Cubic Li2BSb from first principles

Li2BSb was derived from Li2GaSb (Fm-3m) by replacing Ga by B.

PBE: plane-wave DFT, gave the structure
PET-OMat-S: machine-learned potential, relaxed for itself

Computing times, on virtual CPUs of a shared Intel Xeon (Granite Rapids) server
Method | k-points | One run
PBE | 9×9×9 | 5.1 s on 1 CPU
PET-OMat-S | n/a | under 1 s on 1 CPU
One run is the wall time to compute the 4-atom cell from scratch, at fixed geometry with those k-points, plus any analysis of its bands, orbitals and charges, which differs between methods.

A machine-learned potential finds that this structure, once disturbed, distorts and gains at least 304 meV per atom. The density of states is a broadened average over interpolated bands, and can be 20% or more from the value at the Fermi level itself. The orbitals' densities at the program's own Fermi level add up to more than the PBE density of states. Two such values in three are over 10% too low, and some by half. PBE: This metal's shear constants change too much with the k-mesh or smearing to give.

The crystal is cubic (Fm-3m). Its primitive cell in POSCAR format:
Li2BSb
1.0
0 3.1202 3.1202
3.1202 0 3.1202
3.1202 3.1202 0
Li B Sb
2 1 1
Direct
0.25 0.25 0.25
0.75 0.75 0.75
0 0 0
0.5 0.5 0.5

At 0 K, PET-OMat-S finds it unstable, with imaginary vibration at the zone centre (down to 186i cm⁻¹). In PBE it is unstable against its elements.

Method | Formation energy (eV/atom) | Volume per atom (Å³) | Density of states within 0.4 eV of E_F (states/eV per atom)
PBE | 0.394 | 15.19 | 0.23
PET-OMat-S | 0.395 | 15.02 | n/a

It has no band gap in PBE, and the states at the Fermi level are mainly B p and Sb p. With 12×12×12 k-points in place of 9×9×9, PBE gives a density of states within 0.4 eV of E_F of 0.26 states/eV per atom.